Relaxed structures: ScAuGe

In ScAuGe, every Ge atom was replaced by C, Al or Ga. Each began in the structure of ScAuGe, and the atoms and the lattice relaxed within its symmetry.

ScAuGe (P63mc), relaxed in revPBE (GPAW):
{"group": "P6_3mc", "cell": {"a": 4.393, "c": 6.965}, "sites": [["Au", "2b", "1/3", "2/3", 0.698], ["Ge", "2b", "1/3", "2/3", 0.2991], ["Sc", "2a", 0, 0, 0.0021]]}

ScAuC (P63mc), relaxed in PBEsol (our DFT code):
{"group": "P6_3mc", "cell": {"a": 3.767, "c": 7.028}, "sites": [["Au", "2b", "1/3", "2/3", 0.708], ["C", "2b", "1/3", "2/3", 0.3398], ["Sc", "2a", 0, 0, 0.4514]]}

ScAuC (P63mc), relaxed in revPBE (GPAW):
{"group": "P6_3mc", "cell": {"a": 3.814, "c": 7.492}, "sites": [["Au", "2b", "1/3", "2/3", 0.692], ["C", "2b", "1/3", "2/3", 0.3647], ["Sc", "2a", 0, 0, 0.4424]]}

ScAuAl (P63mc), unstable to distortion according to a learned potential, relaxed in PBEsol (our DFT code):
{"group": "P6_3mc", "cell": {"a": 4.419, "c": 6.364}, "sites": [["Al", "2b", "1/3", "2/3", 0.2602], ["Au", "2b", "1/3", "2/3", 0.7373], ["Sc", "2a", 0, 0, 0.0017]]}

ScAuAl (P63mc), unstable to distortion according to a learned potential, relaxed in revPBE (GPAW):
{"group": "P6_3mc", "cell": {"a": 4.488, "c": 6.538}, "sites": [["Al", "2b", "1/3", "2/3", 0.2656], ["Au", "2b", "1/3", "2/3", 0.7307], ["Sc", "2a", 0, 0, 0.003]]}

ScAuGa (P63mc), relaxed in PBEsol (our DFT code):
{"group": "P6_3mc", "cell": {"a": 4.384, "c": 6.429}, "sites": [["Au", "2b", "1/3", "2/3", 0.7273], ["Ga", "2b", "1/3", "2/3", 0.271], ["Sc", "2a", 0, 0, 0.0009]]}

ScAuGa (P63mc), relaxed in revPBE (GPAW):
{"group": "P6_3mc", "cell": {"a": 4.475, "c": 6.613}, "sites": [["Au", "2b", "1/3", "2/3", 0.723], ["Ga", "2b", "1/3", "2/3", 0.2743], ["Sc", "2a", 0, 0, 0.0019]]}
